Relaxed structures: Au2Cu2SnBi

Films of Au2Cu2SnBi with (100) faces were cut to different thicknesses. Each has the bulk's composition, and bare surfaces. The in-plane lattice was held at the bulk's, and all atoms relaxed.

Au2Cu2SnBi (I4mm), relaxed in PBEsol:
{"group": "I4mm", "cell": {"a": 4.19, "c": 12.812}, "sites": [["Au", "2a", 0, 0, 0.1208], ["Au", "2a", 0, 0, 0.8752], ["Bi", "2a", 0, 0, 0.3429], ["Cu", "4b", 0, 0.5, 0.0021], ["Sn", "2a", 0, 0, 0.6569]]}

Au2Cu2SnBi (I4mm), relaxed in r2SCAN+rVV10:
{"group": "I4mm", "cell": {"a": 4.217, "c": 12.719}, "sites": [["Au", "2a", 0, 0, 0.1217], ["Au", "2a", 0, 0, 0.8735], ["Bi", "2a", 0, 0, 0.3454], ["Cu", "4b", 0, 0.5, 0.0025], ["Sn", "2a", 0, 0, 0.6545]]}

The (100) surface of Au2Cu2SnBi (I4mm), 4.2 Å film, relaxed in r2SCAN:
12
Lattice="12.749 0 0 0 4.2488 0 0 0 15.0887" pbc="T T F"
Sn 1.484 2.124 4.803
Bi 11.175 2.124 6.153
Au 2.229 0 6.354
Cu 12.465 0 7.109
Cu 0.938 2.124 7.306
Au 3.582 2.124 7.422
Au 9.956 0 7.667
Cu 7.313 0 7.783
Cu 6.091 2.124 7.979
Au 8.604 2.124 8.735
Bi 4.8 0 8.936
Sn 7.858 0 10.286

The (100) surface of Au2Cu2SnBi (I4mm), 4.2 Å film, relaxed in PBEsol:
12
Lattice="12.8155 0 0 0 4.1893 0 0 0 15.0887" pbc="T T F"
Sn 1.445 2.095 4.836
Bi 11.242 2.095 6.168
Au 2.24 0 6.405
Cu 12.545 0 7.161
Cu 0.964 2.095 7.359
Au 3.603 2.095 7.451
Au 10.011 0 7.638
Cu 7.372 0 7.73
Cu 6.137 2.095 7.928
Au 8.648 2.095 8.684
Bi 4.834 0 8.92
Sn 7.852 0 10.252

The (100) surface of Au2Cu2SnBi (I4mm), 6.3 Å film, relaxed in r2SCAN:
18
Lattice="12.749 0 0 0 4.2488 0 0 0 17.1773" pbc="T T F"
Bi 11.002 2.124 6.276
Cu 12.725 0 6.485
Sn 1.822 2.124 6.553
Au 4.706 2.124 6.63
Au 8.079 2.124 6.662
Cu 6.428 0 6.844
Au 1.486 0 8.589
Bi 4.248 0 8.589
Sn 8.454 0 8.589
Au 11.092 0 8.589
Cu 6.406 2.124 8.589
Cu 12.653 2.124 8.589
Cu 6.428 0 10.333
Au 4.706 2.124 10.547
Au 8.079 2.124 10.515
Sn 1.822 2.124 10.624
Cu 12.725 0 10.693
Bi 11.002 2.124 10.902

The (100) surface of Au2Cu2SnBi (I4mm), 6.3 Å film, relaxed in PBEsol:
18
Lattice="12.8155 0 0 0 4.1893 0 0 0 17.1773" pbc="T T F"
Bi 11.001 2.095 6.34
Cu 12.791 0 6.515
Sn 1.883 2.095 6.588
Au 4.757 2.095 6.648
Au 8.106 2.095 6.673
Cu 6.459 0 6.873
Au 1.49 0 8.589
Bi 4.237 0 8.589
Sn 8.518 0 8.589
Au 11.153 0 8.589
Cu 6.443 2.095 8.589
Cu 12.729 2.095 8.589
Cu 6.459 0 10.304
Au 4.757 2.095 10.529
Au 8.106 2.095 10.504
Sn 1.883 2.095 10.589
Cu 12.791 0 10.663
Bi 11.001 2.095 10.837

The (100) surface of Au2Cu2SnBi (I4mm), 8.4 Å film, relaxed in r2SCAN:
24
Lattice="12.749 0 0 0 4.2488 0 0 0 19.266" pbc="T T F"
Bi 11.007 2.124 6.301
Cu 0.059 0 6.447
Sn 1.837 2.124 6.479
Au 4.7 2.124 6.566
Au 8.058 2.124 6.705
Cu 6.412 0 6.838
Au 1.526 0 8.543
Au 11.111 0 8.462
Bi 4.327 0 8.619
Cu 6.342 2.124 8.616
Sn 8.39 0 8.671
Cu 12.725 2.124 8.709
Cu 6.351 0 10.557
Sn 2.016 2.124 10.595
Bi 10.701 2.124 10.647
Cu 12.717 0 10.65
Au 7.9 2.124 10.723
Au 4.736 2.124 10.804
Cu 0.037 2.124 12.428
Au 1.684 0 12.561
Au 11.075 0 12.7
Sn 8.211 0 12.787
Cu 6.434 2.124 12.819
Bi 4.633 0 12.965

The (100) surface of Au2Cu2SnBi (I4mm), 8.4 Å film, relaxed in PBEsol:
24
Lattice="12.8155 0 0 0 4.1893 0 0 0 19.266" pbc="T T F"
Bi 11.031 2.095 6.402
Cu 0.058 0 6.494
Sn 1.869 2.095 6.561
Au 4.736 2.095 6.561
Au 8.101 2.095 6.709
Cu 6.447 0 6.834
Au 11.201 0 8.514
Au 1.51 0 8.59
Bi 4.3 0 8.57
Sn 8.482 0 8.635
Cu 6.369 2.095 8.584
Cu 12.788 2.095 8.836
Cu 6.381 0 10.43
Sn 2.074 2.095 10.631
Cu 12.777 0 10.682
Au 7.917 2.095 10.676
Bi 10.708 2.095 10.696
Au 4.793 2.095 10.752
Cu 0.039 2.095 12.432
Au 1.693 0 12.557
Sn 8.276 0 12.705
Au 11.144 0 12.705
Cu 6.466 2.095 12.772
Bi 4.624 0 12.864

The (100) surface of Au2Cu2SnBi (I4mm), 8.4 Å film, relaxed in r2SCAN+rVV10:
24
Lattice="12.7123 0 0 0 4.2182 0 0 0 19.266" pbc="T T F"
Bi 10.955 2.109 6.311
Cu 0.062 0 6.463
Sn 1.854 2.109 6.487
Au 4.702 2.109 6.57
Au 8.027 2.109 6.718
Cu 6.39 0 6.839
Au 11.071 0 8.463
Au 1.529 0 8.55
Bi 4.314 0 8.634
Cu 6.32 2.109 8.63
Sn 8.361 0 8.681
Cu 12.688 2.109 8.692
Cu 6.332 0 10.574
Cu 12.677 0 10.636
Sn 2.005 2.109 10.585
Bi 10.67 2.109 10.632
Au 7.885 2.109 10.716
Au 4.715 2.109 10.803
Cu 0.034 2.109 12.427
Au 1.671 0 12.548
Au 11.058 0 12.696
Sn 8.21 0 12.779
Cu 6.418 2.109 12.803
Bi 4.599 0 12.955
